Relaxed structures: InGaZnO4

Hydrostatic pressure was applied to InGaZnO4. The atoms and the lattice relaxed at each pressure.

InGaZnO4 (R3m), at 4 GPa, relaxed in r2SCAN (VASP):
{"group": "R3m", "cell": {"a": 3.297, "c": 25.613}, "sites": [["Ga", "3a", 0, 0, 0.5688], ["In", "3a", 0, 0, 0.7846], ["O", "3a", 0, 0, 0.0767], ["O", "3a", 0, 0, 0.493], ["O", "3a", 0, 0, 0.6454], ["O", "3a", 0, 0, 0.9027], ["Zn", "3a", 0, 0, 0.0003]]}

InGaZnO4 (R3m), at 4 GPa, relaxed in PBEsol (Quantum ESPRESSO):
{"group": "R3m", "cell": {"a": 3.289, "c": 25.549}, "sites": [["Ga", "3a", 0, 0, 0.4313], ["In", "3a", 0, 0, 0.2155], ["O", "3a", 0, 0, 0.0974], ["O", "3a", 0, 0, 0.3545], ["O", "3a", 0, 0, 0.5073], ["O", "3a", 0, 0, 0.9232], ["Zn", "3a", 0, 0, 0.9995]]}

InGaZnO4 (R3m), at 8 GPa, relaxed in r2SCAN (VASP):
{"group": "R3m", "cell": {"a": 3.276, "c": 25.439}, "sites": [["Ga", "3a", 0, 0, 0.4312], ["In", "3a", 0, 0, 0.2155], ["O", "3a", 0, 0, 0.0973], ["O", "3a", 0, 0, 0.3545], ["O", "3a", 0, 0, 0.507], ["O", "3a", 0, 0, 0.9235], ["Zn", "3a", 0, 0, 0.9998]]}

InGaZnO4 (R3m), at 8 GPa, relaxed in PBEsol (Quantum ESPRESSO):
{"group": "R3m", "cell": {"a": 3.268, "c": 25.369}, "sites": [["Ga", "3a", 0, 0, 0.5688], ["In", "3a", 0, 0, 0.7844], ["O", "3a", 0, 0, 0.0767], ["O", "3a", 0, 0, 0.4927], ["O", "3a", 0, 0, 0.6457], ["O", "3a", 0, 0, 0.9026], ["Zn", "3a", 0, 0, 0.0005]]}

InGaZnO4 (R3m), at 16 GPa, relaxed in r2SCAN (VASP):
{"group": "R3m", "cell": {"a": 3.239, "c": 25.136}, "sites": [["Ga", "3a", 0, 0, 0.5689], ["In", "3a", 0, 0, 0.7843], ["O", "3a", 0, 0, 0.0763], ["O", "3a", 0, 0, 0.493], ["O", "3a", 0, 0, 0.6458], ["O", "3a", 0, 0, 0.9027], ["Zn", "3a", 0, 0, 0.0002]]}

InGaZnO4 (R3m), at 16 GPa, relaxed in PBEsol (Quantum ESPRESSO):
{"group": "R3m", "cell": {"a": 3.231, "c": 25.05}, "sites": [["Ga", "3a", 0, 0, 0.5689], ["In", "3a", 0, 0, 0.7843], ["O", "3a", 0, 0, 0.0765], ["O", "3a", 0, 0, 0.4927], ["O", "3a", 0, 0, 0.646], ["O", "3a", 0, 0, 0.9026], ["Zn", "3a", 0, 0, 0.0004]]}
